Relaxed structures: Y2Cu3Zn

In Y2Cu3Zn, every Zn atom was replaced by Al, Ga or In. Each began in the structure of Y2Cu3Zn, and the atoms and the lattice relaxed within its symmetry.

Y2Cu3Zn (Cm), relaxed in PBEsol:
{"group": "Cm", "cell": {"a": 9.648, "b": 4.274, "c": 6.772, "beta": 131.09}, "sites": [["Cu", "2a", 0.1146, 0.5, 0.4189], ["Cu", "2a", 0.1223, 0.5, 0.8142], ["Cu", "2a", 0.2937, 0, 0.993], ["Y", "2a", 0.0023, 0, 0.0015], ["Y", "2a", 0.4053, 0.5, 0.406], ["Zn", "2a", 0.2858, 0, 0.5982]]}

Y2Cu3Zn (Cm), relaxed in r2SCAN+SOC:
{"group": "Cm", "cell": {"a": 9.701, "b": 4.309, "c": 6.89, "beta": 131.2}, "sites": [["Cu", "2a", 0.1141, 0.5, 0.419], ["Cu", "2a", 0.1231, 0.5, 0.8153], ["Cu", "2a", 0.2939, 0, 0.9921], ["Y", "2a", 0.0015, 0, 0.0003], ["Y", "2a", 0.4063, 0.5, 0.4078], ["Zn", "2a", 0.2852, 0, 0.5971]]}

Y2Cu3Al (Cm), relaxed in PBEsol:
{"group": "Cm", "cell": {"a": 9.654, "b": 4.28, "c": 6.848, "beta": 130.48}, "sites": [["Al", "2a", 0.2852, 0, 0.6055], ["Cu", "2a", 0.1154, 0.5, 0.4177], ["Cu", "2a", 0.1199, 0.5, 0.8079], ["Cu", "2a", 0.2967, 0, 0.9938], ["Y", "2a", 0.006, 0, 0.0068], ["Y", "2a", 0.4009, 0.5, 0.3999]]}

Y2Cu3Ga (Cm), relaxed in PBEsol:
{"group": "Cm", "cell": {"a": 9.745, "b": 4.261, "c": 6.841, "beta": 131.63}, "sites": [["Cu", "2a", 0.118, 0.5, 0.4204], ["Cu", "2a", 0.1192, 0.5, 0.8154], ["Cu", "2a", 0.293, 0, 0.9898], ["Ga", "2a", 0.2857, 0, 0.5968], ["Y", "2a", 0, 0, 0.0016], ["Y", "2a", 0.4082, 0.5, 0.4077]]}

Y2Cu3In (Cm), relaxed in PBEsol:
{"group": "Cm", "cell": {"a": 9.653, "b": 4.328, "c": 6.884, "beta": 127.96}, "sites": [["Cu", "2a", 0.0992, 0.5, 0.3982], ["Cu", "2a", 0.1339, 0.5, 0.8142], ["Cu", "2a", 0.3004, 0, 0.0097], ["In", "2a", 0.2858, 0, 0.6084], ["Y", "2a", 0.0099, 0, 0.0095], ["Y", "2a", 0.395, 0.5, 0.3918]]}

Y2Cu3In (Cm), relaxed in r2SCAN+SOC:
{"group": "Cm", "cell": {"a": 9.742, "b": 4.374, "c": 6.976, "beta": 128.19}, "sites": [["Cu", "2a", 0.0995, 0.5, 0.3985], ["Cu", "2a", 0.1345, 0.5, 0.8172], ["Cu", "2a", 0.3003, 0, 0.0079], ["In", "2a", 0.2854, 0, 0.6068], ["Y", "2a", 0.0087, 0, 0.0085], ["Y", "2a", 0.3958, 0.5, 0.3928]]}
